Relaxed structures: GaN

In GaN, one N atom in 16 was replaced by C, P or S. All runs used one cell of 32 atoms, in which the atoms and the lattice relaxed.

P substituting for N in GaN (F-43m), 1 in 16, relaxed in PBE (VASP):
{"group": "I-43m", "cell": {"a": 9.218}, "sites": [["Ga", "8c", 0.14, 0.14, 0.14], ["Ga", "24g", 0.1223, 0.1223, 0.6253], ["N", "6b", 0, 0, 0.5], ["N", "24g", 0.0006, 0.2549, 0.2549], ["P", "2a", 0, 0, 0]]}

S substituting for N in GaN (F-43m), 1 in 16, relaxed in PBE (VASP):
{"group": "I-43m", "cell": {"a": 9.242}, "sites": [["Ga", "8c", 0.1446, 0.1446, 0.1446], ["Ga", "24g", 0.1228, 0.1228, 0.6253], ["N", "6b", 0, 0, 0.5], ["N", "24g", 0.0001, 0.2536, 0.2536], ["S", "2a", 0, 0, 0]]}
